Relaxed structures: TaW2Mo

One point defect at a time was put into TaW2Mo: Mo vacancy; Ta vacancy; W vacancy. The perfect cell has 32 atoms. Its lattice was held, and the atoms relaxed.

A neutral Mo vacancy in TaW2Mo (Fm-3m), 32-atom cell, relaxed in r2SCAN:
{"group": "Fm-3m", "cell": {"a": 12.764}, "sites": [["Mo", "4a", 0, 0, 0], ["Mo", "24d", 0, 0.25, 0.25], ["Ta", "8c", 0.25, 0.25, 0.25], ["Ta", "24e", 0, 0, 0.2504], ["W", "32f", 0.1241, 0.1241, 0.3759], ["W", "32f", 0.1252, 0.1252, 0.1252]]}

A neutral Mo vacancy in TaW2Mo (Fm-3m), 32-atom cell, relaxed in PBEsol:
{"group": "Fm-3m", "cell": {"a": 12.695}, "sites": [["Mo", "4a", 0, 0, 0], ["Mo", "24d", 0, 0.25, 0.25], ["Ta", "8c", 0.25, 0.25, 0.25], ["Ta", "24e", 0, 0, 0.2506], ["W", "32f", 0.1242, 0.1242, 0.3758], ["W", "32f", 0.1251, 0.1251, 0.1251]]}

A neutral Ta vacancy in TaW2Mo (Fm-3m), 32-atom cell, relaxed in r2SCAN:
{"group": "Fm-3m", "cell": {"a": 12.764}, "sites": [["Mo", "8c", 0.25, 0.25, 0.25], ["Mo", "24e", 0, 0, 0.2486], ["Ta", "4b", 0, 0, 0.5], ["Ta", "24d", 0, 0.25, 0.25], ["W", "32f", 0.1221, 0.1221, 0.1221], ["W", "32f", 0.1256, 0.1256, 0.3744]]}

A neutral Ta vacancy in TaW2Mo (Fm-3m), 32-atom cell, relaxed in PBEsol:
{"group": "Fm-3m", "cell": {"a": 12.695}, "sites": [["Mo", "8c", 0.25, 0.25, 0.25], ["Mo", "24e", 0, 0, 0.2486], ["Ta", "4b", 0, 0, 0.5], ["Ta", "24d", 0, 0.25, 0.25], ["W", "32f", 0.1223, 0.1223, 0.1223], ["W", "32f", 0.1255, 0.1255, 0.3745]]}

A neutral W vacancy in TaW2Mo (Fm-3m), 32-atom cell, relaxed in r2SCAN:
{"group": "F-43m", "cell": {"a": 12.764}, "sites": [["Mo", "16e", 0.1254, 0.1254, 0.8746], ["Mo", "16e", 0.1266, 0.1266, 0.3734], ["Ta", "16e", 0.1201, 0.1201, 0.1201], ["Ta", "16e", 0.1246, 0.1246, 0.6246], ["W", "4b", 0, 0, 0.5], ["W", "4c", 0.25, 0.25, 0.25], ["W", "4d", 0.25, 0.25, 0.75], ["W", "24f", 0, 0, 0.2509], ["W", "24g", 0.0008, 0.25, 0.25]]}

A neutral W vacancy in TaW2Mo (Fm-3m), 32-atom cell, relaxed in PBEsol:
{"group": "F-43m", "cell": {"a": 12.695}, "sites": [["Mo", "16e", 0.1253, 0.1253, 0.8747], ["Mo", "16e", 0.1265, 0.1265, 0.3735], ["Ta", "16e", 0.1203, 0.3797, 0.3797], ["Ta", "16e", 0.1247, 0.1247, 0.6247], ["W", "4b", 0, 0, 0.5], ["W", "4c", 0.25, 0.25, 0.25], ["W", "4d", 0.25, 0.25, 0.75], ["W", "24f", 0, 0, 0.2508], ["W", "24g", 0.0008, 0.25, 0.25]]}
